Crystal record: HfWAlC (P63mc)

This crystal was built from TiCrAlC (P63mc; itself made from Ti2AlC by substitution) by replacing Ti by Hf, then replacing Cr by W.

How was it computed?
VASP relaxed the cell in PBE, with PBE PAW potentials (C, Al, Hf_pv, W_sv), a 520 eV cutoff, Gaussian smearing of 0.1 eV. A copy was also relaxed with the machine-learned potential PET-OMat-S.

Computing times, on virtual CPUs of a shared server
Method | k-points | One run
PBE (VASP) | 15×15×3 | 1.7 min on 1 CPU
LAK (VASP) | 15×15×3 | 2.8 min on 2 CPUs
PET-OMat-S | n/a | under 1 s on 1 CPU
One run is the wall time to compute the 8-atom cell from scratch, at fixed geometry with those k-points, plus any analysis of its bands, orbitals and charges, which differs between methods.

The density of states is a broadened average over interpolated bands, and can be 20% or more from the value at the Fermi level itself. The formation energy's elemental references include diamond-cubic C.

What does the calculation predict?
Property | PBE | PET-OMat-S
Formation energy (eV/atom) | −0.428 | −0.438
Volume per atom (Å³) | 14.77 | 14.80
Bulk modulus (GPa) | n/a | 174
Density of states at E_F (states/eV per atom) | 0.44 | n/a

It has no band gap in PBE, and the states at the Fermi level are mainly W d and Hf d.

What is known of its stability?
At 0 K, PET-OMat-S finds no imaginary vibration in a supercell of 32 atoms.

Where are the atoms?
The crystal is hexagonal (P63mc). Its primitive cell in fractional coordinates:
a, b, c = 3.127, 3.127, 13.957 Å; α, β, γ = 90°, 90°, 120°
C 0 0 0.0063
C 0 0 0.5063
Al 0.3333 0.6667 0.2426
Al 0.6667 0.3333 0.7426
Hf 0.3333 0.6667 0.912
Hf 0.6667 0.3333 0.412
W 0.6667 0.3333 0.0891
W 0.3333 0.6667 0.5891